Relaxed structures: MgMnSeTe

In MgMnSeTe, every Mn atom was replaced by Cd or Hg. Each began in the structure of MgMnSeTe, and the atoms and the lattice relaxed within its symmetry.

MgMnSeTe (Pmm2), spin-polarized, relaxed in r2SCAN (VASP):
{"group": "Pmm2", "cell": {"a": 4.329, "b": 4.359, "c": 6.126}, "sites": [["Mg", "1d", 0.5, 0.5, 0.9771], ["Mn", "1a", 0, 0, 0.523], ["Se", "1b", 0, 0.5, 0.7442], ["Te", "1c", 0.5, 0, 0.2557]]}

MgMnSeTe (Pmm2), spin-polarized, relaxed in PBEsol (VASP):
{"group": "Pmm2", "cell": {"a": 4.26, "b": 4.303, "c": 6.047}, "sites": [["Mg", "1d", 0.5, 0.5, 0.976], ["Mn", "1a", 0, 0, 0.5253], ["Se", "1b", 0, 0.5, 0.7352], ["Te", "1c", 0.5, 0, 0.2635]]}

MgMnSeTe (Pmm2), spin-polarized, relaxed in MS2 (VASP):
{"group": "Pmm2", "cell": {"a": 4.278, "b": 4.341, "c": 6.125}, "sites": [["Mg", "1d", 0.5, 0.5, 0.9771], ["Mn", "1a", 0, 0, 0.5249], ["Se", "1b", 0, 0.5, 0.7409], ["Te", "1c", 0.5, 0, 0.2571]]}

MgMnSeTe (Pmm2), spin-polarized, relaxed in LDA (CP2K):
{"group": "Pmm2", "cell": {"a": 4.251, "b": 4.279, "c": 6.0}, "sites": [["Mg", "1d", 0.5, 0.5, 0.9765], ["Mn", "1a", 0, 0, 0.5252], ["Se", "1b", 0, 0.5, 0.7333], ["Te", "1c", 0.5, 0, 0.265]]}

MgCdSeTe (Pmm2), relaxed in r2SCAN (VASP):
{"group": "Pmm2", "cell": {"a": 4.448, "b": 4.458, "c": 6.227}, "sites": [["Cd", "1a", 0, 0, 0.5181], ["Mg", "1d", 0.5, 0.5, 0.9775], ["Se", "1b", 0, 0.5, 0.7616], ["Te", "1c", 0.5, 0, 0.2428]]}

MgCdSeTe (Pmm2), relaxed in MS2 (VASP):
{"group": "Pmm2", "cell": {"a": 4.432, "b": 4.451, "c": 6.206}, "sites": [["Cd", "1a", 0, 0, 0.5175], ["Mg", "1d", 0.5, 0.5, 0.9779], ["Se", "1b", 0, 0.5, 0.7603], ["Te", "1c", 0.5, 0, 0.2444]]}

MgHgSeTe (Pmm2), relaxed in MS2 (VASP):
{"group": "Pmm2", "cell": {"a": 4.464, "b": 4.47, "c": 6.147}, "sites": [["Hg", "1a", 0, 0, 0.5137], ["Mg", "1d", 0.5, 0.5, 0.9768], ["Se", "1b", 0, 0.5, 0.764], ["Te", "1c", 0.5, 0, 0.2455]]}

MgHgSeTe (Pmm2), relaxed in LDA (CP2K):
{"group": "Pmm2", "cell": {"a": 4.422, "b": 4.447, "c": 6.12}, "sites": [["Hg", "1b", 0, 0.5, 0.4825], ["Mg", "1c", 0.5, 0, 0.0238], ["Se", "1d", 0.5, 0.5, 0.2394], ["Te", "1a", 0, 0, 0.7544]]}

MgHgSeTe (Pmm2), held on the lattice of MgMnSeTe, relaxed in r2SCAN (VASP):
{"group": "Pmm2", "cell": {"a": 4.329, "b": 4.358, "c": 6.125}, "sites": [["Hg", "1a", 0, 0, 0.5174], ["Mg", "1d", 0.5, 0.5, 0.977], ["Se", "1b", 0, 0.5, 0.7658], ["Te", "1c", 0.5, 0, 0.2398]]}

MgHgSeTe (Pmm2), held on the lattice of MgMnSeTe, relaxed in PBEsol (VASP):
{"group": "Pmm2", "cell": {"a": 4.26, "b": 4.303, "c": 6.047}, "sites": [["Hg", "1a", 0, 0, 0.5191], ["Mg", "1d", 0.5, 0.5, 0.9772], ["Se", "1b", 0, 0.5, 0.7633], ["Te", "1c", 0.5, 0, 0.2404]]}

MgHgSeTe (Pmm2), held on the lattice of MgMnSeTe, relaxed in MS2 (VASP):
{"group": "Pmm2", "cell": {"a": 4.279, "b": 4.34, "c": 6.125}, "sites": [["Hg", "1a", 0, 0, 0.5171], ["Mg", "1d", 0.5, 0.5, 0.9783], ["Se", "1b", 0, 0.5, 0.7624], ["Te", "1c", 0.5, 0, 0.2422]]}

MgHgSeTe (Pmm2), held on the lattice of MgMnSeTe, relaxed in LDA (CP2K):
{"group": "Pmm2", "cell": {"a": 4.25, "b": 4.279, "c": 6.002}, "sites": [["Hg", "1a", 0, 0, 0.5204], ["Mg", "1d", 0.5, 0.5, 0.9769], ["Se", "1b", 0, 0.5, 0.7616], ["Te", "1c", 0.5, 0, 0.2411]]}
